Relaxed structures: SiO2

Films of SiO2 with (001) faces were cut to different thicknesses. Each has the bulk's composition, and bare surfaces. The in-plane lattice was held at the bulk's, and all atoms relaxed.

The (001) surface of SiO2 (P42/mnm), 4.0 Å film, relaxed in PBE (Quantum ESPRESSO):
9
Lattice="4.2275 0 0 0 4.2275 0 0 0 15.6935" pbc="T T F"
O 3.253 0.974 6.356
O 0.974 3.253 6.356
Si 2.114 2.114 6.63
Si 0 0 7.847
O 1.219 1.219 7.847
O 3.009 3.009 7.847
Si 2.114 2.114 9.063
O 3.253 0.974 9.337
O 0.974 3.253 9.337

The (001) surface of SiO2 (P42/mnm), 5.4 Å film, relaxed in PBE (Quantum ESPRESSO) (doubtful):
12
Lattice="4.2275 0 0 0 4.2275 0 0 0 17.0402" pbc="T T F"
O 3.171 1.057 5.449
O 1.057 3.171 5.449
Si 0 0 6.221
Si 2.114 2.114 6.221
O 1.057 1.057 6.993
O 3.171 3.171 6.993
O 3.171 1.057 10.047
O 1.057 3.171 10.047
Si 0 0 10.819
Si 2.114 2.114 10.819
O 1.057 1.057 11.591
O 3.171 3.171 11.591

The (001) surface of SiO2 (P42/mnm), 6.7 Å film, relaxed in PBE (Quantum ESPRESSO):
15
Lattice="4.2275 0 0 0 4.2275 0 0 0 18.3869" pbc="T T F"
O 3.268 0.959 6.373
O 0.959 3.268 6.373
Si 2.114 2.114 6.699
Si 0 0 7.718
O 1.256 1.256 7.871
O 2.972 2.972 7.871
O 3.396 0.832 9.193
Si 2.114 2.114 9.193
O 0.832 3.396 9.193
O 1.256 1.256 10.516
O 2.972 2.972 10.516
Si 0 0 10.669
Si 2.114 2.114 11.688
O 3.268 0.959 12.014
O 0.959 3.268 12.014

The (001) surface of SiO2 (P42/mnm), 8.1 Å film, relaxed in PBE (Quantum ESPRESSO):
18
Lattice="4.2275 0 0 0 4.2275 0 0 0 19.7337" pbc="T T F"
O 3.266 0.961 6.367
O 0.961 3.266 6.367
Si 2.114 2.114 6.754
Si 0 0 7.609
O 1.248 1.248 7.885
O 2.979 2.979 7.885
O 3.392 0.836 9.146
O 0.836 3.392 9.146
Si 2.114 2.114 9.327
Si 0 0 10.407
O 1.278 1.278 10.587
O 2.949 2.949 10.587
O 3.362 0.866 11.849
O 0.866 3.362 11.849
Si 2.114 2.114 12.125
Si 0 0 12.979
O 1.152 1.152 13.367
O 3.075 3.075 13.367
